Relaxed structures: Pb2SSe

In Pb2SSe, every Pb atom was replaced by Zn, Cd or Sn. Each began in the structure of Pb2SSe, and the atoms and the lattice relaxed within its symmetry.

Zn2SSe (P4/mmm), unstable to distortion according to a learned potential, relaxed in LDA (VASP):
{"group": "P4/mmm", "cell": {"a": 3.607, "c": 5.114}, "sites": [["S", "1b", 0, 0, 0.5], ["Se", "1c", 0.5, 0.5, 0], ["Zn", "1a", 0, 0, 0], ["Zn", "1d", 0.5, 0.5, 0.5]]}

Cd2SSe (P4/mmm), relaxed in LDA (VASP):
{"group": "P4/mmm", "cell": {"a": 3.867, "c": 5.479}, "sites": [["Cd", "1a", 0, 0, 0], ["Cd", "1d", 0.5, 0.5, 0.5], ["S", "1b", 0, 0, 0.5], ["Se", "1c", 0.5, 0.5, 0]]}

Sn2SSe (P4/mmm), unstable to distortion according to a learned potential, relaxed in LDA (VASP):
{"group": "P4/mmm", "cell": {"a": 4.105, "c": 5.807}, "sites": [["S", "1b", 0, 0, 0.5], ["Se", "1c", 0.5, 0.5, 0], ["Sn", "1a", 0, 0, 0], ["Sn", "1d", 0.5, 0.5, 0.5]]}

Sn2SSe (P4/mmm), held on the lattice of Pb2SSe, relaxed in LDA (VASP):
{"group": "P4/mmm", "cell": {"a": 4.212, "c": 5.952}, "sites": [["S", "1b", 0, 0, 0.5], ["Se", "1c", 0.5, 0.5, 0], ["Sn", "1a", 0, 0, 0], ["Sn", "1d", 0.5, 0.5, 0.5]]}
